Relaxed structures: C12H16CdN2S8

In C12H16CdN2S8, every Cd atom was replaced by Zn or Hg. Each began in the structure of C12H16CdN2S8, and the atoms and the lattice relaxed within its symmetry.

C12H16CdN2S8 (C2/m), unstable to distortion according to a learned potential, relaxed in rVV10:
{"group": "C2/m", "cell": {"a": 16.648, "b": 7.864, "c": 9.407, "beta": 120.11}, "sites": [["C", "4i", 0.1639, 0.5, 0.5249], ["C", "4i", 0.1715, 0, 0.3641], ["C", "4i", 0.1804, 0.5, 0.6855], ["C", "4i", 0.2272, 0.5, 0.3277], ["C", "4i", 0.2286, 0, 0.184], ["C", "4i", 0.2392, 0.5, 0.4967], ["Cd", "2a", 0, 0, 0], ["H", "4i", 0.0932, 0.5, 0.4211], ["H", "4i", 0.1112, 0, 0.3805], ["H", "4i", 0.1229, 0.5, 0.7096], ["H", "4i", 0.2133, 0, 0.0568], ["H", "8j", 0.086, 0.3425, 0.9479], ["H", "8j", 0.115, 0.1659, 0.8268], ["N", "4i", 0.1555, 0, 0.2093], ["S", "4i", 0.1162, 0.5, 0.1652], ["S", "4i", 0.1769, 0, 0.6913], ["S", "8j", 0.0364, 0.2396, 0.8114]]}

C12H16ZnN2S8 (C2/m), relaxed in r2SCAN+D3(BJ):
{"group": "C2/m", "cell": {"a": 16.191, "b": 7.499, "c": 9.523, "beta": 117.3}, "sites": [["C", "4i", 0.1431, 0, 0.3324], ["C", "4i", 0.1918, 0.5, 0.5469], ["C", "4i", 0.1987, 0.5, 0.6976], ["C", "4i", 0.2144, 0, 0.1723], ["C", "4i", 0.2271, 0, 0.6276], ["C", "4i", 0.2272, 0, 0.4707], ["H", "4i", 0.0792, 0, 0.3423], ["H", "4i", 0.1248, 0.5, 0.4428], ["H", "4i", 0.137, 0.5, 0.7145], ["H", "4i", 0.2065, 0, 0.0529], ["H", "8j", 0.0978, 0.1596, 0.8034], ["H", "8j", 0.115, 0.3219, 0.9825], ["N", "4i", 0.136, 0, 0.1875], ["S", "4i", 0.1224, 0, 0.6258], ["S", "4i", 0.1698, 0.5, 0.209], ["S", "8j", 0.0423, 0.2518, 0.8526], ["Zn", "2a", 0, 0, 0]]}

C12H16HgN2S8 (C2/m), unstable to distortion according to a learned potential, relaxed in r2SCAN+D3(BJ):
{"group": "C2/m", "cell": {"a": 16.844, "b": 7.76, "c": 9.643, "beta": 122.9}, "sites": [["C", "4i", 0.1655, 0, 0.3626], ["C", "4i", 0.1686, 0.5, 0.5219], ["C", "4i", 0.1876, 0.5, 0.6809], ["C", "4i", 0.2197, 0, 0.1868], ["C", "4i", 0.2271, 0.5, 0.3286], ["C", "4i", 0.2429, 0.5, 0.497], ["H", "4i", 0.0964, 0.5, 0.4164], ["H", "4i", 0.1055, 0, 0.3751], ["H", "4i", 0.131, 0.5, 0.7025], ["H", "4i", 0.2012, 0, 0.0603], ["H", "8j", 0.0899, 0.3467, 0.9479], ["H", "8j", 0.1235, 0.1764, 0.8324], ["Hg", "2a", 0, 0, 0], ["N", "4i", 0.148, 0, 0.2101], ["S", "4i", 0.1134, 0.5, 0.1659], ["S", "4i", 0.1787, 0, 0.6875], ["S", "8j", 0.0434, 0.2467, 0.8083]]}
